Crystal record: Pb2Cd2S3Te (Pm)

The starting structure is that of CdS (P6_3mc), with 1/4 of the S replaced by Te and 1/2 of the Cd replaced by Pb in one ordered arrangement.

The geometry is from r2SCAN (our DFT code, 500 eV cutoff) under symmetry constraints. Values from the hybrid HSE06 (VASP) and PBEsol (our DFT code) follow a separate relaxation.

Computing times, on virtual CPUs of a shared AMD EPYC server
Method | k-points | One run
r2SCAN (our DFT code) | 4×6×4 | 97 s on 1 CPU
PBEsol (our DFT code) | 4×6×4 | 56 s on 1 CPU
r2SCAN+SOC (our DFT code) | 4×6×4 | 2.4 min on 2 CPUs
HISS (our DFT code) | 2×4×2 | 1.7 min on 1 CPU
HSE06 (VASP) | 2×4×2 | not given
One run is the wall time to compute the 8-atom cell from scratch, at fixed geometry with those k-points, plus any analysis of its bands, orbitals and charges, which differs between methods. Semilocal runs correct the energies, forces and stresses of HISS (our DFT code) and HSE06 (VASP) for a coarse k-mesh, and a single run's time leaves them out.

Spin-orbit coupling is left out of the properties listed below, though the crystal holds Pb and Te. The formation energy's elemental references include the S8 molecule. The HSE06 k-mesh is coarse, which can put its gap about 0.05 eV off.

Property | Method and value
Band gap (eV) | r2SCAN gives 1.33, HSE06 gives 1.73, PBEsol gives 0.86
Formation energy (eV/atom) | r2SCAN gives −0.599, HSE06 gives −0.517, PBEsol gives −0.436
Volume per atom (Å³) | r2SCAN gives 30.33, HSE06 gives 30.57, PBEsol gives 29.28
Bulk modulus (GPa) | PBEsol gives 35
Harmonic-mean electron mass (m_e) | r2SCAN gives 0.301, HSE06 gives 0.309, PBEsol gives 0.257
Harmonic-mean hole mass (m_e) | r2SCAN gives 0.62, HSE06 gives 0.63, PBEsol gives 0.55

In r2SCAN the gap is indirect; the valence edge is mainly S p and Te p; the conduction edge is mainly Cd s and Pb p.

At 0 K, r2SCAN finds a vibration that is very soft or unstable, though local-orbital LDA in the program CP2K finds no imaginary vibration at the zone centre.

The crystal is monoclinic (Pm). Its primitive cell in extended XYZ format, in Å:
8
Lattice="0 7.6766 0.0011 4.2978 0 0 0 0.2448 -7.3536" pbc="T T T"
S 2.149 6.292 -1.91
S 0 7.254 -5.734
S 2.149 3.411 -5.278
Cd 2.149 3.952 -2.788
Cd 0 7.311 -0.901
Te 0 2.299 -1.913
Pb 0 4.468 -6.604
Pb 2.149 0.597 -4.282